Relaxed structures: InGaN2

One point defect at a time was put into InGaN2: N vacancy (site 2 of 4); In-on-Ga antisite (site 1 of 2); Ga vacancy (site 2 of 2). The perfect cell has 32 atoms. Its lattice was held, and the atoms relaxed.

InGaN2 (Cc), relaxed in r2SCAN+D3(BJ)-ATM:
{"group": "Cc", "cell": {"a": 6.745, "b": 11.605, "c": 5.421, "beta": 90.16}, "sites": [["Ga", "4a", 0.255, 0.0821, 0.4967], ["Ga", "4a", 0.4962, 0.165, 0.9992], ["In", "4a", 0.0067, 0.1675, 0.9976], ["In", "4a", 0.2449, 0.4142, 0.998], ["N", "4a", 0.0165, 0.1712, 0.3974], ["N", "4a", 0.2348, 0.4103, 0.3926], ["N", "4a", 0.2657, 0.0778, 0.8618], ["N", "4a", 0.4803, 0.1617, 0.3568]]}

A neutral N vacancy (site 2 of 4) in InGaN2 (Cc), 32-atom cell, relaxed in r2SCAN:
31
Lattice="-6.7626 0 0.0115 3.372 -5.8147 5.4235 3.372 5.8147 5.4235" pbc="T T T"
N -4.965 -0.892 1.978
N -3.49 1.967 1.975
N -1.805 -1.038 2.119
N 0.13 1.911 2.17
In 0.024 -1.958 2.654
Ga -3.421 -1.896 2.696
Ga -5 0.974 2.694
In -1.741 0.997 2.722
N -1.598 -4.896 4.715
N -3.512 -1.891 4.652
N 1.782 0.893 4.684
N -0.123 3.917 4.665
N 0.087 -1.999 4.839
N 1.564 -4.774 4.854
N -1.813 1.024 4.868
N -3.249 3.816 4.866
Ga 1.691 -0.979 5.245
In -3.373 -3.874 5.447
In 0.019 1.928 5.435
Ga 3.34 1.917 5.409
In 1.678 4.806 5.389
Ga -1.654 4.851 5.419
Ga -0.029 -3.892 5.459
In -1.741 -1.008 5.455
N 3.15 1.83 7.361
N -1.785 -1.076 7.593
N 0.006 2.03 7.597
In 0.267 -1.765 8.06
In 4.961 0.971 8.137
Ga 3.427 -2.037 8.162
Ga 1.584 1.046 8.19

A neutral N vacancy (site 2 of 4) in InGaN2 (Cc), 32-atom cell, relaxed in PBEsol:
31
Lattice="-6.7485 0 0.0108 3.3655 -5.8059 5.4253 3.3655 5.8059 5.4253" pbc="T T T"
N -4.956 -0.892 1.978
N -3.484 1.963 1.976
N -1.798 -1.036 2.116
N 0.125 1.914 2.167
In 0.026 -1.953 2.662
Ga -3.413 -1.896 2.697
Ga -4.994 0.971 2.698
In -1.737 0.996 2.722
N -1.595 -4.891 4.715
N -3.501 -1.891 4.654
N 1.776 0.893 4.688
N -0.123 3.91 4.665
N 0.086 -1.997 4.839
N 1.564 -4.769 4.853
N -1.807 1.022 4.862
N -3.246 3.81 4.863
Ga 1.688 -0.978 5.265
In -3.364 -3.868 5.449
In 0.019 1.926 5.436
Ga 3.333 1.915 5.411
Ga -1.654 4.843 5.421
In 1.674 4.799 5.393
Ga -0.029 -3.886 5.46
In -1.735 -1.004 5.456
N 3.154 1.831 7.364
N -1.781 -1.069 7.588
N 0.013 2.021 7.594
In 0.255 -1.767 8.066
In 4.957 0.971 8.141
Ga 3.415 -2.024 8.161
Ga 1.591 1.042 8.192

A neutral N vacancy (site 2 of 4) in InGaN2 (Cc), 32-atom cell, relaxed in r2SCAN+D3(BJ)-ATM:
31
Lattice="-6.7448 0 0.0095 3.3647 -5.8027 5.4164 3.3647 5.8027 5.4164" pbc="T T T"
N -4.951 -0.889 1.974
N -3.48 1.967 1.972
N -1.798 -1.036 2.114
N 0.13 1.907 2.166
In 0.026 -1.955 2.652
Ga -3.411 -1.892 2.692
Ga -4.986 0.973 2.69
In -1.736 0.995 2.718
N -3.501 -1.888 4.645
N -1.592 -4.887 4.706
N 1.779 0.891 4.678
N -0.123 3.909 4.656
N 1.562 -4.765 4.848
N 0.089 -1.995 4.833
N -1.806 1.021 4.859
N -3.238 3.808 4.855
Ga 1.688 -0.976 5.245
In -3.361 -3.866 5.438
In -1.734 -1.006 5.448
In 0.021 1.925 5.427
Ga 3.332 1.914 5.401
Ga -1.648 4.842 5.412
In 1.675 4.795 5.38
Ga -0.029 -3.883 5.451
N 3.142 1.825 7.35
N -1.777 -1.074 7.582
N 0.007 2.026 7.585
In 0.275 -1.758 8.047
Ga 3.416 -2.031 8.148
In 4.948 0.969 8.127
Ga 1.58 1.035 8.175

A neutral In-on-Ga antisite (site 1 of 2) in InGaN2 (Cc), 32-atom cell, relaxed in r2SCAN:
32
Lattice="-6.7626 0 0.0115 3.372 -5.8147 5.4235 3.372 5.8147 5.4235" pbc="T T T"
N -3.523 1.857 1.936
N -1.804 -1.048 2.146
N -4.982 -0.91 2.125
N 0.114 1.972 2.146
In 0.019 -1.964 2.744
Ga -5.043 0.959 2.745
In -1.729 0.999 2.701
Ga -3.41 -1.924 2.754
N -1.576 -4.748 4.62
N -0.034 3.86 4.591
N -3.515 -1.87 4.685
N 1.785 0.885 4.701
N 1.583 -4.776 4.846
N -1.804 1.048 4.837
N -3.391 3.739 4.811
N 0.117 -1.974 4.903
Ga -0.019 -3.866 5.425
In -3.354 -3.846 5.422
In -1.728 -0.985 5.408
Ga 1.723 -0.951 5.42
In 0.041 1.921 5.417
Ga 3.33 1.892 5.411
In 1.647 4.811 5.426
In -1.681 4.877 5.407
N 3.248 1.887 7.348
N 1.787 -0.902 7.41
N -1.805 -1.03 7.534
N 0.085 2 7.58
In 0.013 -1.961 8.086
Ga 3.368 -1.933 8.1
Ga 1.712 0.987 8.091
In 5.021 0.995 8.125

A neutral In-on-Ga antisite (site 1 of 2) in InGaN2 (Cc), 32-atom cell, relaxed in PBEsol:
32
Lattice="-6.7485 0 0.0108 3.3655 -5.8059 5.4253 3.3655 5.8059 5.4253" pbc="T T T"
N -3.514 1.856 1.937
N -1.798 -1.045 2.141
N -4.972 -0.909 2.125
N 0.113 1.97 2.144
In 0.019 -1.961 2.745
Ga -5.034 0.958 2.747
In -1.723 0.997 2.702
Ga -3.402 -1.923 2.754
N -1.575 -4.744 4.622
N -0.034 3.854 4.593
N -3.506 -1.869 4.686
N 1.78 0.885 4.703
N 1.582 -4.77 4.843
N -1.798 1.045 4.834
N -3.383 3.735 4.81
N 0.115 -1.971 4.9
Ga -0.019 -3.86 5.426
In -3.346 -3.841 5.426
In -1.722 -0.983 5.411
Ga 1.718 -0.95 5.422
In 0.04 1.919 5.422
Ga 3.324 1.89 5.414
In 1.645 4.805 5.428
In -1.678 4.869 5.413
N 1.782 -0.902 7.411
N 3.245 1.885 7.351
N -1.798 -1.027 7.533
N 0.085 1.996 7.579
In 0.015 -1.957 8.092
Ga 3.359 -1.93 8.102
Ga 1.707 0.982 8.095
In 5.014 0.993 8.129

A neutral In-on-Ga antisite (site 1 of 2) in InGaN2 (Cc), 32-atom cell, relaxed in r2SCAN+D3(BJ)-ATM:
32
Lattice="-6.7448 0 0.0095 3.3647 -5.8027 5.4164 3.3647 5.8027 5.4164" pbc="T T T"
N -3.514 1.853 1.932
N -1.798 -1.046 2.142
N -4.968 -0.908 2.12
N 0.115 1.968 2.143
In 0.02 -1.961 2.741
Ga -3.401 -1.921 2.749
Ga -5.03 0.957 2.74
In -1.723 0.997 2.697
N -1.57 -4.738 4.611
N -0.033 3.852 4.584
N -3.505 -1.867 4.676
N 1.782 0.883 4.694
N 1.581 -4.766 4.839
N -1.798 1.046 4.829
N -3.381 3.731 4.802
N 0.118 -1.97 4.896
Ga -0.017 -3.858 5.417
In -3.343 -3.838 5.414
In -1.722 -0.983 5.4
Ga 1.72 -0.949 5.413
In 0.043 1.918 5.41
Ga 3.322 1.888 5.404
In 1.644 4.801 5.419
In -1.676 4.867 5.399
N 3.242 1.884 7.337
N 1.785 -0.9 7.399
N -1.797 -1.027 7.521
N 0.087 1.996 7.569
In 0.016 -1.957 8.075
Ga 3.36 -1.93 8.089
Ga 1.709 0.984 8.079
In 5.01 0.992 8.115

A neutral Ga vacancy (site 2 of 2) in InGaN2 (Cc), 32-atom cell, spin-polarized, relaxed in r2SCAN:
31
Lattice="-6.7626 0 0.0115 3.372 -5.8147 5.4235 3.372 5.8147 5.4235" pbc="T T T"
N -3.476 1.868 1.932
N -4.956 -0.923 1.978
N -1.789 -1.045 2.11
N 0.156 1.647 2.053
Ga -3.401 -1.909 2.699
In 0.039 -1.944 2.689
Ga -4.957 0.911 2.706
In -1.731 0.976 2.738
N -1.592 -4.887 4.672
N -3.528 -1.846 4.654
N 1.82 0.925 4.652
N 1.587 -4.743 4.829
N 0.085 -1.989 4.844
N -1.799 1.027 4.863
N -3.258 3.824 4.897
N -0.136 3.934 4.92
Ga -0.025 -3.884 5.412
In -3.349 -3.821 5.391
Ga 1.688 -0.938 5.363
In 0.052 1.895 5.414
Ga 3.362 1.921 5.432
Ga -1.699 4.906 5.422
In 1.688 4.853 5.376
In -1.748 -1.015 5.494
N 1.503 -0.713 7.279
N 3.231 1.885 7.362
N -1.725 -1.035 7.595
N 0.073 2.03 7.59
Ga 1.683 1.019 8.124
In 5.008 0.978 8.116
In 0.047 -1.986 8.165

A neutral Ga vacancy (site 2 of 2) in InGaN2 (Cc), 32-atom cell, spin-polarized, relaxed in PBEsol:
31
Lattice="-6.7485 0 0.0108 3.3655 -5.8059 5.4253 3.3655 5.8059 5.4253" pbc="T T T"
N -3.467 1.866 1.939
N -4.948 -0.924 1.98
N -1.791 -1.05 2.114
N 0.152 1.686 2.078
Ga -3.403 -1.911 2.705
In 0.039 -1.937 2.689
Ga -4.968 0.922 2.708
In -1.71 0.98 2.73
N -1.593 -4.881 4.678
N -3.528 -1.86 4.657
N 1.81 0.918 4.661
N 1.584 -4.742 4.832
N 0.081 -1.99 4.844
N -1.797 1.02 4.86
N -3.258 3.816 4.894
N -0.133 3.929 4.871
Ga -0.031 -3.883 5.418
In -3.341 -3.828 5.434
Ga 1.681 -0.937 5.383
In 0.048 1.914 5.399
Ga 3.349 1.915 5.432
In 1.67 4.834 5.38
Ga -1.682 4.884 5.417
In -1.749 -1.018 5.471
N 1.516 -0.717 7.288
N 3.228 1.885 7.367
N -1.689 -1.01 7.569
N 0.074 2.019 7.582
Ga 1.684 1.003 8.13
In 5.001 0.993 8.129
In 0.074 -1.98 8.168

A neutral Ga vacancy (site 2 of 2) in InGaN2 (Cc), 32-atom cell, spin-polarized, relaxed in r2SCAN+D3(BJ)-ATM:
31
Lattice="-6.7448 0 0.0095 3.3647 -5.8027 5.4164 3.3647 5.8027 5.4164" pbc="T T T"
N -3.465 1.865 1.927
N -4.942 -0.92 1.971
N -1.783 -1.042 2.105
N 0.158 1.654 2.054
Ga -3.391 -1.906 2.693
In 0.04 -1.939 2.686
Ga -4.943 0.91 2.701
In -1.724 0.975 2.735
N -3.518 -1.842 4.644
N 1.818 0.922 4.646
N -1.586 -4.876 4.665
N 1.585 -4.733 4.822
N 0.086 -1.984 4.838
N -1.793 1.022 4.858
N -3.248 3.815 4.888
N -0.134 3.925 4.898
Ga -0.023 -3.875 5.404
In -3.338 -3.812 5.386
Ga 1.686 -0.936 5.356
In 0.055 1.893 5.403
Ga 3.355 1.917 5.426
In 1.684 4.842 5.367
Ga -1.692 4.895 5.41
In -1.744 -1.014 5.49
N 1.505 -0.714 7.271
N 3.226 1.882 7.352
N -1.731 -1.041 7.59
N 0.075 2.024 7.576
Ga 1.682 1.016 8.113
In 4.997 0.973 8.105
In 0.048 -1.981 8.153
